Ba2CoAgN (P4/mmm)

The starting structure is a calculated one from the Alexandria database (agm001610713).

Method
We optimised the atoms and lattice with plane-wave r2SCAN in our DFT code, keeping the symmetry. For comparison we relaxed it with the hybrid HSE06 (our DFT code), PBEsol (our DFT code) and the machine-learned potential PET-OMat-S.

Computing times, on virtual CPUs of a shared AMD EPYC server
Method | k-points | One run
r2SCAN (our DFT code) | 6×6×10 | 58 s on 1 CPU
r2SCAN (VASP) | 6×6×10 | not given
PBEsol (our DFT code) | 6×6×10 | 40 s on 1 CPU
r2SCAN+rVV10 (our DFT code) | 6×6×10 | 45 s on 2 CPUs
HSE06 (our DFT code) | 5×5×8 | 64 s on 2 CPUs
PET-OMat-S | n/a | under 1 s on 1 CPU
PBEsol+DMFT (w2dynamics) | 10×6×6 | not given
One run is the wall time to compute the 5-atom cell from scratch, at fixed geometry with those k-points, plus any analysis of its bands, orbitals and charges, which differs between methods. DMFT's k-points and times are for primitive cells, which can have fewer atoms, and one run covers its bands and all the iterations of its loop.

The properties listed below are for a state with no moment on Co. HSE06 tends to make a metal's bands too wide and its moments too large, so a GGA is often nearer to measurement. The density of states is a broadened average over interpolated bands, and can be 20% or more from the value at the Fermi level itself.

Properties
Property | r2SCAN | HSE06 | PBEsol | PET-OMat-S
Formation energy (eV/atom) | −0.359 | −0.168 | −0.398 | −0.347
Volume per atom (Å³) | 23.72 | 23.68 | 22.79 | 24.50
Bulk modulus (GPa) | 61 | 59 | 63 | 57
Density of states at E_F (states/eV per atom) | 0.45 | 0.42 | 0.46 | n/a
Shear modulus (GPa) | 30 | 30 | 31 | 26
Debye temperature from elasticity (K) | 251 | 249 | 254 | 234
Highest phonon at Γ (cm⁻¹) | n/a | 736 | 805 | 717

It has no band gap in r2SCAN. It has none in HSE06 either. LDA in the program VASP disagrees on the formation energy, giving −0.520 eV/atom. Dynamical mean-field theory (PBEsol+DMFT in w2dynamics; U = 8.1 eV and J = 0.88 eV on Co d; a static U of 6 eV on N p) describes the paramagnet at 600 K. Such results depend on U and J, and some true Mott insulators stay metals. The paramagnet is a metal whose quasiparticles are damped, so its mass enhancement is rough. It has a mass enhancement of 2.8 and unscreened d moments of up to 1.1 μB.

Stability
At 0 K, PBEsol finds no imaginary vibration at the zone centre.

Structure
{"space_group": "P4/mmm (No. 123)", "abc_angstrom": [5.799, 5.799, 3.526], "angles": [90, 90, 90], "sites": [["N", "1b", 0, 0, 0.5], ["Co", "1a", 0, 0, 0], ["Ag", "1c", 0.5, 0.5, 0], ["Ba", "2e", 0, 0.5, 0.5]]}